Relaxed structures: Rh3Sn4

In Rh3Sn4, one Rh atom in 12 (next to 2 Rh and 6 Sn) was replaced by Co, Cu or Ag. All runs used one cell of 28 atoms, in which the atoms and the lattice relaxed.

Rh3Sn4 (R-3m), relaxed in HSE06:
{"group": "R-3m", "cell": {"a": 4.081, "c": 28.892}, "sites": [["Rh", "3a", 0, 0, 0], ["Rh", "6c", 0, 0, 0.0969], ["Sn", "6c", 0, 0, 0.1981], ["Sn", "6c", 0, 0, 0.3793]]}

Rh3Sn4 (R-3m), relaxed in HSE12s:
{"group": "R-3m", "cell": {"a": 4.069, "c": 28.863}, "sites": [["Rh", "3a", 0, 0, 0], ["Rh", "6c", 0, 0, 0.097], ["Sn", "6c", 0, 0, 0.1981], ["Sn", "6c", 0, 0, 0.3793]]}

Co substituting for Rh (next to 2 Rh and 6 Sn) in Rh3Sn4 (R-3m), 1 in 12, relaxed in r2SCAN:
{"group": "R-3m", "cell": {"a": 8.215, "c": 28.649}, "sites": [["Co", "3a", 0, 0, 0], ["Rh", "6c", 0, 0, 0.0933], ["Rh", "9e", 0, 0.5, 0], ["Rh", "18h", 0.0012, 0.5006, 0.9032], ["Sn", "6c", 0, 0, 0.1984], ["Sn", "6c", 0, 0, 0.3797], ["Sn", "18h", 0.0021, 0.5011, 0.8015], ["Sn", "18h", 0.0037, 0.5019, 0.6222]]}

Co substituting for Rh (next to 2 Rh and 6 Sn) in Rh3Sn4 (R-3m), 1 in 12, relaxed in PBEsol:
{"group": "R-3m", "cell": {"a": 8.179, "c": 28.478}, "sites": [["Co", "3a", 0, 0, 0], ["Rh", "6c", 0, 0, 0.0929], ["Rh", "9e", 0, 0.5, 0], ["Rh", "18h", 0.0005, 0.5003, 0.9036], ["Sn", "6c", 0, 0, 0.1989], ["Sn", "6c", 0, 0, 0.3796], ["Sn", "18h", 0.0027, 0.5013, 0.8014], ["Sn", "18h", 0.0036, 0.5018, 0.6221]]}

Co substituting for Rh (next to 2 Rh and 6 Sn) in Rh3Sn4 (R-3m), 1 in 12, relaxed in HSE06:
{"group": "R-3m", "cell": {"a": 8.156, "c": 28.714}, "sites": [["Co", "3a", 0, 0, 0], ["Rh", "6c", 0, 0, 0.0941], ["Rh", "9e", 0, 0.5, 0], ["Rh", "18h", 0.0023, 0.5011, 0.903], ["Sn", "6c", 0, 0, 0.1978], ["Sn", "6c", 0, 0, 0.3798], ["Sn", "18h", 0.001, 0.5005, 0.8014], ["Sn", "18h", 0.0044, 0.5022, 0.6221]]}

Co substituting for Rh (next to 2 Rh and 6 Sn) in Rh3Sn4 (R-3m), 1 in 12, relaxed in HSE12s:
{"group": "R-3m", "cell": {"a": 8.135, "c": 28.761}, "sites": [["Co", "3a", 0, 0, 0], ["Rh", "6c", 0, 0, 0.0916], ["Rh", "9e", 0, 0.5, 0], ["Rh", "18h", 0.0093, 0.5047, 0.0976], ["Sn", "6c", 0, 0, 0.2054], ["Sn", "6c", 0, 0, 0.378], ["Sn", "18h", 0.0017, 0.5009, 0.379], ["Sn", "18h", 0.0119, 0.5059, 0.8033]]}

Cu substituting for Rh (next to 2 Rh and 6 Sn) in Rh3Sn4 (R-3m), 1 in 12, relaxed in r2SCAN:
{"group": "R-3m", "cell": {"a": 8.245, "c": 28.649}, "sites": [["Cu", "3a", 0, 0, 0], ["Rh", "6c", 0, 0, 0.0913], ["Rh", "9e", 0, 0.5, 0], ["Rh", "18h", 0.0068, 0.5034, 0.0976], ["Sn", "6c", 0, 0, 0.2025], ["Sn", "6c", 0, 0, 0.3785], ["Sn", "18h", 0.0069, 0.5034, 0.38], ["Sn", "18h", 0.0086, 0.5043, 0.8024]]}

Cu substituting for Rh (next to 2 Rh and 6 Sn) in Rh3Sn4 (R-3m), 1 in 12, relaxed in PBEsol:
{"group": "R-3m", "cell": {"a": 8.214, "c": 28.436}, "sites": [["Cu", "3a", 0, 0, 0], ["Rh", "6c", 0, 0, 0.0913], ["Rh", "9e", 0, 0.5, 0], ["Rh", "18h", 0.0059, 0.5029, 0.0972], ["Sn", "6c", 0, 0, 0.202], ["Sn", "6c", 0, 0, 0.3787], ["Sn", "18h", 0.0064, 0.5032, 0.3798], ["Sn", "18h", 0.0078, 0.5039, 0.802]]}

Cu substituting for Rh (next to 2 Rh and 6 Sn) in Rh3Sn4 (R-3m), 1 in 12, relaxed in HSE06:
{"group": "R-3m", "cell": {"a": 8.178, "c": 28.825}, "sites": [["Cu", "3a", 0, 0, 0], ["Rh", "6c", 0, 0, 0.0908], ["Rh", "9e", 0, 0.5, 0], ["Rh", "18h", 0.0123, 0.5061, 0.0979], ["Sn", "6c", 0, 0, 0.2056], ["Sn", "6c", 0, 0, 0.3777], ["Sn", "18h", 0.0087, 0.5044, 0.3806], ["Sn", "18h", 0.0136, 0.5068, 0.8033]]}

Cu substituting for Rh (next to 2 Rh and 6 Sn) in Rh3Sn4 (R-3m), 1 in 12, relaxed in HSE12s:
{"group": "R-3m", "cell": {"a": 8.159, "c": 28.779}, "sites": [["Cu", "3a", 0, 0, 0], ["Rh", "6c", 0, 0, 0.0912], ["Rh", "9e", 0, 0.5, 0], ["Rh", "18h", 0.0111, 0.5055, 0.098], ["Sn", "6c", 0, 0, 0.2048], ["Sn", "6c", 0, 0, 0.3779], ["Sn", "18h", 0.0096, 0.5048, 0.3808], ["Sn", "18h", 0.0126, 0.5063, 0.8032]]}

Ag substituting for Rh (next to 2 Rh and 6 Sn) in Rh3Sn4 (R-3m), 1 in 12, relaxed in r2SCAN:
{"group": "R-3m", "cell": {"a": 8.275, "c": 28.76}, "sites": [["Ag", "3a", 0, 0, 0], ["Rh", "6c", 0, 0, 0.0957], ["Rh", "9e", 0, 0.5, 0], ["Rh", "18h", 0.0052, 0.5026, 0.0977], ["Sn", "6c", 0, 0, 0.1997], ["Sn", "6c", 0, 0, 0.3785], ["Sn", "18h", 0.0038, 0.5019, 0.8022], ["Sn", "18h", 0.0145, 0.5073, 0.3819]]}

Ag substituting for Rh (next to 2 Rh and 6 Sn) in Rh3Sn4 (R-3m), 1 in 12, relaxed in PBEsol:
{"group": "R-3m", "cell": {"a": 8.24, "c": 28.561}, "sites": [["Ag", "3a", 0, 0, 0], ["Rh", "6c", 0, 0, 0.0954], ["Rh", "9e", 0, 0.5, 0], ["Rh", "18h", 0.0047, 0.5023, 0.0973], ["Sn", "6c", 0, 0, 0.1996], ["Sn", "6c", 0, 0, 0.3787], ["Sn", "18h", 0.0034, 0.5017, 0.8019], ["Sn", "18h", 0.0134, 0.5067, 0.3816]]}

Ag substituting for Rh (next to 2 Rh and 6 Sn) in Rh3Sn4 (R-3m), 1 in 12, relaxed in HSE06:
{"group": "R-3m", "cell": {"a": 8.216, "c": 28.858}, "sites": [["Ag", "3a", 0, 0, 0], ["Rh", "6c", 0, 0, 0.0953], ["Rh", "9e", 0, 0.5, 0], ["Rh", "18h", 0.0078, 0.5039, 0.098], ["Sn", "6c", 0, 0, 0.2008], ["Sn", "6c", 0, 0, 0.3782], ["Sn", "18h", 0.0062, 0.5031, 0.8027], ["Sn", "18h", 0.0161, 0.5081, 0.3823]]}

Ag substituting for Rh (next to 2 Rh and 6 Sn) in Rh3Sn4 (R-3m), 1 in 12, relaxed in HSE12s:
{"group": "R-3m", "cell": {"a": 8.196, "c": 28.82}, "sites": [["Ag", "3a", 0, 0, 0], ["Rh", "6c", 0, 0, 0.0955], ["Rh", "9e", 0, 0.5, 0], ["Rh", "18h", 0.0072, 0.5036, 0.0981], ["Sn", "6c", 0, 0, 0.2004], ["Sn", "6c", 0, 0, 0.3783], ["Sn", "18h", 0.0059, 0.5029, 0.8027], ["Sn", "18h", 0.0168, 0.5084, 0.3824]]}
